Relaxed structures: TaSbO5

The Sb and Ta atoms of TaSbO5 were arranged in different patterns on the sites that they share. All patterns used one cell of 14 atoms with 4 of these sites, and the atoms and the lattice relaxed.

TaSbO5 (Pmma), relaxed in PBEsol (GPAW):
{"group": "Pmma", "cell": {"a": 3.892, "b": 3.833, "c": 12.881}, "sites": [["O", "2e", 0.25, 0, 0.0656], ["O", "2e", 0.25, 0, 0.4386], ["O", "2e", 0.25, 0, 0.75], ["O", "2f", 0.25, 0.5, 0.6011], ["O", "2f", 0.25, 0.5, 0.9034], ["Sb", "2e", 0.25, 0, 0.6021], ["Ta", "2e", 0.25, 0, 0.8972]]}

TaSbO5 (Pmmm), unstable to distortion according to a learned potential, relaxed in PBEsol (GPAW):
{"group": "Pmmm", "cell": {"a": 3.835, "b": 3.841, "c": 13.049}, "sites": [["O", "1a", 0, 0, 0], ["O", "1g", 0, 0.5, 0.5], ["O", "2q", 0, 0, 0.313], ["O", "2r", 0, 0.5, 0.1898], ["O", "2s", 0.5, 0, 0.1446], ["O", "2t", 0.5, 0.5, 0.3466], ["Sb", "2r", 0, 0.5, 0.3549], ["Ta", "2q", 0, 0, 0.1464]]}
